Relaxed structures: WN2

Biaxial strain was applied to WN2 in the (001) plane. Positive strain is tensile. The atoms and the rest of the lattice relaxed, so that the only stress is the imposed one.

WN2 (Fd-3m), relaxed in r2SCAN (VASP):
{"group": "Fd-3m", "origin": 2, "cell": {"a": 8.528}, "sites": [["N", "16d", 0, 0, 0.5], ["W", "8b", 0.125, 0.125, 0.625]]}

WN2 (Fd-3m), relaxed in PBEsol (VASP):
{"group": "Fd-3m", "origin": 2, "cell": {"a": 8.528}, "sites": [["N", "16d", 0, 0, 0.5], ["W", "8b", 0.125, 0.125, 0.625]]}

WN2 (Fd-3m), relaxed in LDA (GPAW):
{"group": "Fd-3m", "origin": 2, "cell": {"a": 8.415}, "sites": [["N", "16d", 0, 0, 0.5], ["W", "8b", 0.125, 0.125, 0.625]]}

WN2 (Fd-3m), relaxed in MS1 (VASP):
{"group": "Fd-3m", "origin": 2, "cell": {"a": 8.533}, "sites": [["N", "16d", 0, 0, 0.5], ["W", "8b", 0.125, 0.125, 0.625]]}

WN2 (Fd-3m), +1.2% biaxial strain in the (001) plane, relaxed in r2SCAN (VASP):
{"group": "I4_1/amd", "origin": 2, "cell": {"a": 6.102, "c": 8.377}, "sites": [["N", "8d", 0, 0, 0.5], ["W", "4b", 0, 0.25, 0.375]]}

WN2 (Fd-3m), +1.2% biaxial strain in the (001) plane, relaxed in PBEsol (VASP):
{"group": "I4_1/amd", "origin": 2, "cell": {"a": 6.103, "c": 8.376}, "sites": [["N", "8d", 0, 0, 0.5], ["W", "4b", 0, 0.25, 0.375]]}

WN2 (Fd-3m), +1.2% biaxial strain in the (001) plane, relaxed in LDA (GPAW):
{"group": "I4_1/amd", "origin": 2, "cell": {"a": 6.022, "c": 8.267}, "sites": [["N", "8d", 0, 0, 0.5], ["W", "4b", 0, 0.25, 0.375]]}

WN2 (Fd-3m), +1.2% biaxial strain in the (001) plane, relaxed in MS1 (VASP):
{"group": "I4_1/amd", "origin": 2, "cell": {"a": 6.106, "c": 8.38}, "sites": [["N", "8d", 0, 0, 0.5], ["W", "4b", 0, 0.25, 0.375]]}

WN2 (Fd-3m), +2.4% biaxial strain in the (001) plane, relaxed in r2SCAN (VASP):
{"group": "I4_1/amd", "origin": 2, "cell": {"a": 6.175, "c": 8.225}, "sites": [["N", "8d", 0, 0, 0.5], ["W", "4b", 0, 0.25, 0.375]]}

WN2 (Fd-3m), +2.4% biaxial strain in the (001) plane, relaxed in PBEsol (VASP):
{"group": "I4_1/amd", "origin": 2, "cell": {"a": 6.175, "c": 8.223}, "sites": [["N", "8d", 0, 0, 0.5], ["W", "4b", 0, 0.25, 0.375]]}

WN2 (Fd-3m), +2.4% biaxial strain in the (001) plane, relaxed in LDA (GPAW):
{"group": "I4_1/amd", "origin": 2, "cell": {"a": 6.093, "c": 8.118}, "sites": [["N", "8d", 0, 0, 0.5], ["W", "4b", 0, 0.25, 0.375]]}

WN2 (Fd-3m), +2.4% biaxial strain in the (001) plane, relaxed in MS1 (VASP):
{"group": "I4_1/amd", "origin": 2, "cell": {"a": 6.178, "c": 8.228}, "sites": [["N", "8d", 0, 0, 0.5], ["W", "4b", 0, 0.25, 0.375]]}

WN2 (Fd-3m), +3.6% biaxial strain in the (001) plane, relaxed in r2SCAN (VASP):
{"group": "I4_1/amd", "origin": 2, "cell": {"a": 6.247, "c": 8.073}, "sites": [["N", "8d", 0, 0, 0.5], ["W", "4b", 0, 0.25, 0.375]]}

WN2 (Fd-3m), +3.6% biaxial strain in the (001) plane, relaxed in PBEsol (VASP):
{"group": "I4_1/amd", "origin": 2, "cell": {"a": 6.247, "c": 8.069}, "sites": [["N", "8d", 0, 0, 0.5], ["W", "4b", 0, 0.25, 0.375]]}

WN2 (Fd-3m), +3.6% biaxial strain in the (001) plane, relaxed in LDA (GPAW):
{"group": "I4_1/amd", "origin": 2, "cell": {"a": 6.165, "c": 7.969}, "sites": [["N", "8d", 0, 0, 0.5], ["W", "4b", 0, 0.25, 0.375]]}

WN2 (Fd-3m), +3.6% biaxial strain in the (001) plane, relaxed in MS1 (VASP):
{"group": "I4_1/amd", "origin": 2, "cell": {"a": 6.251, "c": 8.076}, "sites": [["N", "8d", 0, 0, 0.5], ["W", "4b", 0, 0.25, 0.375]]}

WN2 (Fd-3m), +3.6% biaxial strain in the (001) plane, other dimensions held, relaxed in r2SCAN (VASP):
{"group": "I4_1/amd", "origin": 2, "cell": {"a": 6.247, "c": 8.528}, "sites": [["N", "8d", 0, 0, 0.5], ["W", "4b", 0, 0.25, 0.375]]}

WN2 (Fd-3m), +3.6% biaxial strain in the (001) plane, other dimensions held, relaxed in PBEsol (VASP):
{"group": "I4_1/amd", "origin": 2, "cell": {"a": 6.247, "c": 8.528}, "sites": [["N", "8d", 0, 0, 0.5], ["W", "4b", 0, 0.25, 0.375]]}

WN2 (Fd-3m), +3.6% biaxial strain in the (001) plane, other dimensions held, relaxed in LDA (GPAW):
{"group": "I4_1/amd", "origin": 2, "cell": {"a": 6.165, "c": 8.415}, "sites": [["N", "8d", 0, 0, 0.5], ["W", "4b", 0, 0.25, 0.375]]}

WN2 (Fd-3m), +3.6% biaxial strain in the (001) plane, other dimensions held, relaxed in MS1 (VASP):
{"group": "I4_1/amd", "origin": 2, "cell": {"a": 6.251, "c": 8.533}, "sites": [["N", "8d", 0, 0, 0.5], ["W", "4b", 0, 0.25, 0.375]]}
